Relaxed structures: CaSc2Pd2

Films of CaSc2Pd2 with (100) faces were cut to different thicknesses. Each has the bulk's composition, and bare surfaces. Indices refer to the conventional cell of the ordered crystal (P4/mbm). The in-plane lattice was held at the bulk's, and all atoms relaxed.

The (100) surface of CaSc2Pd2 (P4/mbm), 3.9 Å film, relaxed in r2SCAN:
5
Lattice="7.884 0 0 0 3.4079 0 0 0 15.3003" pbc="T T F"
Sc 4.721 1.704 6.363
Pd 2.691 0 6.975
Ca 0 0 7.65
Pd 5.193 0 8.325
Sc 3.163 1.704 8.937

The (100) surface of CaSc2Pd2 (P4/mbm), 3.9 Å film, relaxed in PBEsol:
5
Lattice="7.8167 0 0 0 3.3584 0 0 0 15.3003" pbc="T T F"
Sc 4.715 1.679 6.38
Pd 2.672 0 6.952
Ca 0 0 7.65
Pd 5.144 0 8.349
Sc 3.102 1.679 8.921

The (100) surface of CaSc2Pd2 (P4/mbm), 7.8 Å film, relaxed in r2SCAN:
10
Lattice="7.884 0 0 0 3.4079 0 0 0 19.2082" pbc="T T F"
Sc 4.916 1.704 6.733
Pd 2.909 0 6.936
Ca 0.127 0 7.236
Pd 5.037 0 8.82
Sc 2.778 1.704 9.114
Sc 6.72 1.704 10.094
Pd 1.095 0 10.389
Ca 4.069 0 11.972
Pd 6.851 0 12.272
Sc 0.974 1.704 12.475

The (100) surface of CaSc2Pd2 (P4/mbm), 7.8 Å film, relaxed in PBEsol:
10
Lattice="7.8167 0 0 0 3.3584 0 0 0 19.2082" pbc="T T F"
Sc 4.878 1.679 6.704
Pd 2.876 0 6.929
Ca 0.114 0 7.308
Pd 5.006 0 8.787
Sc 2.759 1.679 9.092
Sc 6.668 1.679 10.116
Pd 1.098 0 10.422
Ca 4.022 0 11.9
Pd 6.784 0 12.279
Sc 0.97 1.679 12.504

The (100) surface of CaSc2Pd2 (P4/mbm), 11.7 Å film, relaxed in r2SCAN:
15
Lattice="7.884 0 0 0 3.4079 0 0 0 23.1161" pbc="T T F"
Sc 4.732 1.704 6.681
Pd 2.727 0 6.867
Ca 7.781 0 7.142
Pd 4.974 0 8.748
Sc 2.511 1.704 8.964
Sc 6.781 1.704 10.203
Pd 1.052 0 10.569
Ca 3.942 0 11.558
Pd 6.832 0 12.547
Sc 1.103 1.704 12.913
Sc 5.373 1.704 14.152
Pd 2.91 0 14.368
Ca 0.103 0 15.974
Pd 5.157 0 16.249
Sc 3.152 1.704 16.435

The (100) surface of CaSc2Pd2 (P4/mbm), 11.7 Å film, relaxed in PBEsol:
15
Lattice="7.8167 0 0 0 3.3584 0 0 0 23.1161" pbc="T T F"
Sc 4.725 1.679 6.681
Pd 2.721 0 6.879
Ca 7.731 0 7.263
Pd 4.934 0 8.754
Sc 2.525 1.679 8.978
Sc 6.702 1.679 10.237
Pd 1.037 0 10.565
Ca 3.908 0 11.558
Pd 6.78 0 12.551
Sc 1.115 1.679 12.879
Sc 5.292 1.679 14.138
Pd 2.883 0 14.362
Ca 0.086 0 15.853
Pd 5.096 0 16.237
Sc 3.092 1.679 16.435
